Computed properties of YInGa4Al2N8 (Pm)

YInGa4Al2N8 was modelled from InGa2AlN4 (Pm; itself made from GaN by substitution) by replacing 50% of the In by Y in an ordered pattern.

How was it computed?
VASP relaxed the cell in PBEsol, with PBE PAW potentials (N, Al, Ga_d, Y_sv, In_d), a 520 eV cutoff, Gaussian smearing of 0.02 eV. That geometry also served for the hybrid HSE06@PBE (GPAW).

Computing times, on virtual CPUs of a shared server
Method | k-points | One run
PBEsol (VASP) | 5×9×3 | not given
HSE06@PBE (GPAW) | 3×5×2 | 5.2 min on 4 CPUs
One run is the wall time to compute the 16-atom cell from scratch, at fixed geometry with those k-points, plus any analysis of its bands, orbitals and charges, which differs between methods.

Where are the atoms?
The crystal is monoclinic, Pm (No. 6), with a = 5.700 Å, b = 3.267 Å, c = 10.620 Å, β = 90.2°. Its sites are N 1b (0.820, 1/2, 0.5640), 1b (0.163, 1/2, 0.7814), 1b (0.808, 1/2, 0.0735), 1b (0.140, 1/2, 0.3248), 1a (0.343, 0, 0.5537), 1a (0.681, 0, 0.8080), 1a (0.359, 0, 0.0615), 1a (0.688, 0, 0.3270); Al 1b (0.832, 1/2, 0.7427), 1a (0.670, 0, 0.5046); Ga 1b (0.159, 1/2, 0.5079), 1b (0.826, 1/2, 0.2592), 1a (0.341, 0, 0.7376), 1a (0.670, 0, 0.0020); Y 1b (0.161, 1/2, 0.9910); In 1a (0.338, 0, 0.2610).

What does the calculation predict?
Property | Method and value
Band gap (eV) | PBEsol gives 1.45, HSE06@PBE gives 2.63
Formation energy (eV/atom) | PBEsol gives −0.790
Volume per atom (Å³) | PBEsol gives 12.36

In PBEsol the gap is nearly direct; the valence edge is mainly N p; the conduction edge is mainly N s and Ga s.

What is known of its stability?
At 0 K, the machine-learned potential PET-MAD-S 1.6+D3(BJ) finds no imaginary vibration in a supercell of 32 atoms. Its PBEsol energy of mixing from InGa2AlN4 and YGa2AlN4 in the Pm structure is +6 meV/atom.